Relaxed structures: HfZrTi2O8

In HfZrTi2O8, every Ti atom was replaced by Si, Ge or Nb. Each began in the structure of HfZrTi2O8, and the atoms and the lattice relaxed within its symmetry.

HfZrSi2O8 (C222), relaxed in r2SCAN (VASP):
{"group": "C222", "cell": {"a": 5.259, "b": 9.8, "c": 5.26}, "sites": [["Hf", "2c", 0, 0.5, 0.5], ["O", "4g", 0, 0.2225, 0], ["O", "4h", 0, 0.279, 0.5], ["O", "8l", 0.2492, 0.4271, 0.7481], ["Si", "4k", 0.25, 0.25, 0.7492], ["Zr", "2a", 0, 0, 0]]}

HfZrGe2O8 (C222), relaxed in r2SCAN (VASP):
{"group": "C222", "cell": {"a": 5.4, "b": 10.131, "c": 5.401}, "sites": [["Ge", "4k", 0.25, 0.25, 0.7492], ["Hf", "2c", 0, 0.5, 0.5], ["O", "4g", 0, 0.2145, 0], ["O", "4h", 0, 0.2872, 0.5], ["O", "8l", 0.249, 0.4356, 0.7482], ["Zr", "2a", 0, 0, 0]]}

HfZrNb2O8 (C222), relaxed in r2SCAN (VASP):
{"group": "C222", "cell": {"a": 5.639, "b": 10.29, "c": 5.641}, "sites": [["Hf", "2c", 0, 0.5, 0.5], ["Nb", "4k", 0.25, 0.25, 0.7502], ["O", "4g", 0, 0.2099, 0], ["O", "4h", 0, 0.2941, 0.5], ["O", "8l", 0.2493, 0.4513, 0.7477], ["Zr", "2a", 0, 0, 0]]}

HfZrGe2O8 (C222), held on the lattice of HfZrTi2O8, relaxed in r2SCAN (VASP):
{"group": "C222", "cell": {"a": 5.507, "b": 10.114, "c": 5.507}, "sites": [["Ge", "4k", 0.25, 0.25, 0.749], ["Hf", "2c", 0, 0.5, 0.5], ["O", "4g", 0, 0.2139, 0], ["O", "4h", 0, 0.2876, 0.5], ["O", "8l", 0.2488, 0.4364, 0.748], ["Zr", "2a", 0, 0, 0]]}
